Relaxed structures: NdOs2Al2B

In NdOs2Al2B, every Nd atom was replaced by Ce, Sm, Gd or Lu. Each began in the structure of NdOs2Al2B, and the atoms and the lattice relaxed within its symmetry.

NdOs2Al2B (P4/mmm), spin-polarized, relaxed in rev-vdW-DF2+U (VASP):
{"group": "P4/mmm", "cell": {"a": 4.232, "c": 5.617}, "sites": [["Al", "2h", 0.5, 0.5, 0.2405], ["B", "1b", 0, 0, 0.5], ["Nd", "1a", 0, 0, 0], ["Os", "2e", 0, 0.5, 0.5]]}

LuOs2Al2B (P4/mmm), unstable to distortion according to a learned potential, relaxed in rev-vdW-DF2+U (VASP):
{"group": "P4/mmm", "cell": {"a": 4.195, "c": 5.359}, "sites": [["Al", "2h", 0.5, 0.5, 0.2326], ["B", "1b", 0, 0, 0.5], ["Lu", "1a", 0, 0, 0], ["Os", "2e", 0, 0.5, 0.5]]}

LuOs2Al2B (P4/mmm), unstable to distortion according to a learned potential, relaxed in TM (VASP):
{"group": "P4/mmm", "cell": {"a": 4.169, "c": 5.323}, "sites": [["Al", "2h", 0.5, 0.5, 0.2331], ["B", "1b", 0, 0, 0.5], ["Lu", "1a", 0, 0, 0], ["Os", "2e", 0, 0.5, 0.5]]}

LuOs2Al2B (P4/mmm), unstable to distortion according to a learned potential, relaxed in r2SCAN (our DFT code):
{"group": "P4/mmm", "cell": {"a": 4.183, "c": 5.359}, "sites": [["Al", "2h", 0.5, 0.5, 0.2348], ["B", "1b", 0, 0, 0.5], ["Lu", "1a", 0, 0, 0], ["Os", "2e", 0, 0.5, 0.5]]}

LuOs2Al2B (P4/mmm), unstable to distortion according to a learned potential, relaxed in HSE06 (our DFT code):
{"group": "P4/mmm", "cell": {"a": 4.179, "c": 5.353}, "sites": [["Al", "2h", 0.5, 0.5, 0.2362], ["B", "1b", 0, 0, 0.5], ["Lu", "1a", 0, 0, 0], ["Os", "2e", 0, 0.5, 0.5]]}
